Relaxed structures: LiTlSn2As4

In LiTlSn2As4 at 3 GPa, every Li atom was replaced by Na, Cu or Ag. Each began in the structure of LiTlSn2As4, and the atoms and the lattice relaxed at 3 GPa within its symmetry.

NaTlSn2As4 (I-4), at 3 GPa, relaxed in PBE (GPAW):
{"group": "I-4", "cell": {"a": 6.258, "c": 11.835}, "sites": [["As", "8g", 0.238, 0.2518, 0.6222], ["Na", "2a", 0, 0, 0], ["Sn", "2b", 0, 0, 0.5], ["Sn", "2d", 0, 0.5, 0.75], ["Tl", "2c", 0, 0.5, 0.25]]}

CuTlSn2As4 (I-4), at 3 GPa, relaxed in PBE (GPAW):
{"group": "I-4", "cell": {"a": 5.959, "c": 11.874}, "sites": [["As", "8g", 0.2261, 0.7643, 0.8862], ["Cu", "2a", 0, 0, 0], ["Sn", "2b", 0, 0, 0.5], ["Sn", "2d", 0, 0.5, 0.75], ["Tl", "2c", 0, 0.5, 0.25]]}

AgTlSn2As4 (I-4), at 3 GPa, relaxed in PBE (GPAW):
{"group": "I-4", "cell": {"a": 6.099, "c": 11.98}, "sites": [["Ag", "2a", 0, 0, 0], ["As", "8g", 0.2387, 0.7505, 0.8813], ["Sn", "2b", 0, 0, 0.5], ["Sn", "2d", 0, 0.5, 0.75], ["Tl", "2c", 0, 0.5, 0.25]]}
